Relaxed structures: BeF2

In BeF2, every Be atom was replaced by Mg, Zn or Cd. Each began in the structure of BeF2, and the atoms and the lattice relaxed within its symmetry.

MgF2 (P6222), relaxed in PBEsol (VASP):
{"group": "P6_222", "cell": {"a": 5.913, "c": 6.521}, "sites": [["F", "6j", 0.217, 0.4339, 0.5], ["Mg", "3c", 0, 0.5, "2/3"]]}

ZnF2 (P6222), unstable to distortion according to a learned potential, relaxed in PBEsol (VASP):
{"group": "P6_222", "cell": {"a": 5.967, "c": 6.58}, "sites": [["F", "6j", 0.2087, 0.4174, 0.5], ["Zn", "3c", 0, 0.5, "2/3"]]}

CdF2 (P6222), relaxed in PBEsol (VASP):
{"group": "P6_222", "cell": {"a": 6.672, "c": 7.378}, "sites": [["Cd", "3c", 0, 0.5, "2/3"], ["F", "6j", 0.2131, 0.4263, 0.5]]}
